Relaxed structures: YSc2InN4

Biaxial strain was applied to YSc2InN4 in the (001) plane. Positive strain is tensile. Indices refer to the conventional cell of the ordered crystal (Pmm2). The atoms and the rest of the lattice relaxed, so that the only stress is the imposed one.

YSc2InN4 (Pmm2), relaxed in r2SCAN (VASP):
{"group": "Pmm2", "cell": {"a": 3.291, "b": 4.661, "c": 6.57}, "sites": [["In", "1a", 0, 0, 0.495], ["N", "1b", 0, 0.5, 0.0124], ["N", "1b", 0, 0.5, 0.4854], ["N", "1c", 0.5, 0, 0.2411], ["N", "1c", 0.5, 0, 0.7648], ["Sc", "1a", 0, 0, 0.0081], ["Sc", "1d", 0.5, 0.5, 0.2458], ["Y", "1d", 0.5, 0.5, 0.7475]]}

YSc2InN4 (Pmm2), relaxed in rSCAN (VASP):
{"group": "Pmm2", "cell": {"a": 3.285, "b": 4.653, "c": 6.561}, "sites": [["In", "1a", 0, 0, 0.4949], ["N", "1b", 0, 0.5, 0.0123], ["N", "1b", 0, 0.5, 0.4851], ["N", "1c", 0.5, 0, 0.241], ["N", "1c", 0.5, 0, 0.7648], ["Sc", "1a", 0, 0, 0.0084], ["Sc", "1d", 0.5, 0.5, 0.246], ["Y", "1d", 0.5, 0.5, 0.7475]]}

YSc2InN4 (Pmm2), -2% biaxial strain in the (001) plane, relaxed in r2SCAN (VASP):
{"group": "Pmm2", "cell": {"a": 3.225, "b": 4.568, "c": 6.647}, "sites": [["In", "1a", 0, 0, 0.4938], ["N", "1b", 0, 0.5, 0.0129], ["N", "1b", 0, 0.5, 0.4851], ["N", "1c", 0.5, 0, 0.241], ["N", "1c", 0.5, 0, 0.7664], ["Sc", "1a", 0, 0, 0.0082], ["Sc", "1d", 0.5, 0.5, 0.2452], ["Y", "1d", 0.5, 0.5, 0.7473]]}

YSc2InN4 (Pmm2), -2% biaxial strain in the (001) plane, relaxed in rSCAN (VASP):
{"group": "Pmm2", "cell": {"a": 3.22, "b": 4.56, "c": 6.637}, "sites": [["In", "1a", 0, 0, 0.4938], ["N", "1b", 0, 0.5, 0.0128], ["N", "1b", 0, 0.5, 0.4848], ["N", "1c", 0.5, 0, 0.241], ["N", "1c", 0.5, 0, 0.7665], ["Sc", "1a", 0, 0, 0.0084], ["Sc", "1d", 0.5, 0.5, 0.2454], ["Y", "1d", 0.5, 0.5, 0.7473]]}

YSc2InN4 (Pmm2), -1% biaxial strain in the (001) plane, relaxed in r2SCAN (VASP):
{"group": "Pmm2", "cell": {"a": 3.258, "b": 4.615, "c": 6.607}, "sites": [["In", "1a", 0, 0, 0.4944], ["N", "1b", 0, 0.5, 0.0126], ["N", "1b", 0, 0.5, 0.4853], ["N", "1c", 0.5, 0, 0.2411], ["N", "1c", 0.5, 0, 0.7655], ["Sc", "1a", 0, 0, 0.0082], ["Sc", "1d", 0.5, 0.5, 0.2455], ["Y", "1d", 0.5, 0.5, 0.7474]]}

YSc2InN4 (Pmm2), -1% biaxial strain in the (001) plane, relaxed in rSCAN (VASP):
{"group": "Pmm2", "cell": {"a": 3.252, "b": 4.606, "c": 6.597}, "sites": [["In", "1a", 0, 0, 0.4945], ["N", "1b", 0, 0.5, 0.0124], ["N", "1b", 0, 0.5, 0.4849], ["N", "1c", 0.5, 0, 0.241], ["N", "1c", 0.5, 0, 0.7655], ["Sc", "1a", 0, 0, 0.0085], ["Sc", "1d", 0.5, 0.5, 0.2458], ["Y", "1d", 0.5, 0.5, 0.7475]]}

YSc2InN4 (Pmm2), +1% biaxial strain in the (001) plane, relaxed in r2SCAN (VASP):
{"group": "Pmm2", "cell": {"a": 3.324, "b": 4.708, "c": 6.536}, "sites": [["In", "1a", 0, 0, 0.4955], ["N", "1b", 0, 0.5, 0.0122], ["N", "1b", 0, 0.5, 0.4856], ["N", "1c", 0.5, 0, 0.2411], ["N", "1c", 0.5, 0, 0.7642], ["Sc", "1a", 0, 0, 0.008], ["Sc", "1d", 0.5, 0.5, 0.246], ["Y", "1d", 0.5, 0.5, 0.7475]]}

YSc2InN4 (Pmm2), +1% biaxial strain in the (001) plane, relaxed in rSCAN (VASP):
{"group": "Pmm2", "cell": {"a": 3.318, "b": 4.699, "c": 6.525}, "sites": [["In", "1a", 0, 0, 0.4957], ["N", "1b", 0, 0.5, 0.0121], ["N", "1b", 0, 0.5, 0.4854], ["N", "1c", 0.5, 0, 0.241], ["N", "1c", 0.5, 0, 0.7642], ["Sc", "1a", 0, 0, 0.0079], ["Sc", "1d", 0.5, 0.5, 0.2461], ["Y", "1d", 0.5, 0.5, 0.7476]]}

YSc2InN4 (Pmm2), +2% biaxial strain in the (001) plane, relaxed in r2SCAN (VASP):
{"group": "Pmm2", "cell": {"a": 3.357, "b": 4.754, "c": 6.505}, "sites": [["In", "1a", 0, 0, 0.4959], ["N", "1b", 0, 0.5, 0.0119], ["N", "1b", 0, 0.5, 0.4858], ["N", "1c", 0.5, 0, 0.2412], ["N", "1c", 0.5, 0, 0.7637], ["Sc", "1a", 0, 0, 0.0078], ["Sc", "1d", 0.5, 0.5, 0.2461], ["Y", "1d", 0.5, 0.5, 0.7475]]}

YSc2InN4 (Pmm2), +2% biaxial strain in the (001) plane, relaxed in rSCAN (VASP):
{"group": "Pmm2", "cell": {"a": 3.351, "b": 4.746, "c": 6.494}, "sites": [["In", "1a", 0, 0, 0.4963], ["N", "1b", 0, 0.5, 0.0119], ["N", "1b", 0, 0.5, 0.4856], ["N", "1c", 0.5, 0, 0.2409], ["N", "1c", 0.5, 0, 0.7637], ["Sc", "1a", 0, 0, 0.0079], ["Sc", "1d", 0.5, 0.5, 0.2462], ["Y", "1d", 0.5, 0.5, 0.7476]]}

YSc2InN4 (Pmm2), +2% biaxial strain in the (001) plane, other dimensions held, relaxed in r2SCAN (VASP):
{"group": "Pmm2", "cell": {"a": 3.357, "b": 4.754, "c": 6.571}, "sites": [["In", "1a", 0, 0, 0.4954], ["N", "1b", 0, 0.5, 0.0121], ["N", "1b", 0, 0.5, 0.4859], ["N", "1c", 0.5, 0, 0.2409], ["N", "1c", 0.5, 0, 0.7641], ["Sc", "1a", 0, 0, 0.008], ["Sc", "1d", 0.5, 0.5, 0.246], ["Y", "1d", 0.5, 0.5, 0.7476]]}

YSc2InN4 (Pmm2), +2% biaxial strain in the (001) plane, other dimensions held, relaxed in rSCAN (VASP):
{"group": "Pmm2", "cell": {"a": 3.351, "b": 4.746, "c": 6.561}, "sites": [["In", "1a", 0, 0, 0.4951], ["N", "1b", 0, 0.5, 0.0123], ["N", "1b", 0, 0.5, 0.4859], ["N", "1c", 0.5, 0, 0.2409], ["N", "1c", 0.5, 0, 0.7645], ["Sc", "1a", 0, 0, 0.0079], ["Sc", "1d", 0.5, 0.5, 0.2458], ["Y", "1d", 0.5, 0.5, 0.7476]]}
